Computed properties of MgNiO2 (P3m1)

This crystal was built from FeNiO2 (P3m1; itself made from NiO by substitution) by replacing Fe by Mg.

The geometry is from PBE (VASP, 520 eV cutoff) under symmetry constraints. Values from the machine-learned potential SevenNet-0 follow a separate relaxation.

Computing times, on virtual CPUs of a shared server
Method | k-points | One run
PBE (VASP) | 13×13×2 | 4.3 min on 6 CPUs
SevenNet-0 | n/a | under 1 s on 1 CPU
One run is the wall time to compute the 12-atom cell from scratch, at fixed geometry with those k-points, plus any analysis of its bands, orbitals and charges, which differs between methods.

The spins were started parallel, and another order may lie lower.

The crystal is trigonal (P3m1). Its primitive cell in POSCAR format:
MgNiO2
1.0
-3.008 0 0
1.504 -2.605 0
0 0 14.4992
O Mg Ni
6 3 3
Direct
0.6667 0.3333 0.0834
0 0 0.2511
0.3333 0.6667 0.4153
0.6667 0.3333 0.5829
0 0 0.7504
0.3333 0.6667 0.9169
0 0 0.0015
0.6667 0.3333 0.3332
0.6667 0.3333 0.8323
0.3333 0.6667 0.1673
0 0 0.4989
0.3333 0.6667 0.6668

Mg has 6 O at 2.10 to 2.13 Å; Ni has 6 O at 2.12 Å.

At 0 K, SevenNet-0 finds no imaginary vibration in a supercell of 48 atoms.

Property | PBE | SevenNet-0
Band gap (eV) | 0.66 | n/a
Formation energy (eV/atom) | −1.659 | n/a
Spin moment per atom (μB) | 0.50 | n/a
Volume per atom (Å³) | 9.47 | 9.50
Bulk modulus (GPa) | n/a | 155
Harmonic-mean hole mass (m_e) | 1.57 | n/a

In PBE the valence edge is mainly Ni d and O p; the conduction edge is mainly Ni d. Local-orbital AM05 in the program SIESTA disagrees on the band gap, giving 0.35 eV.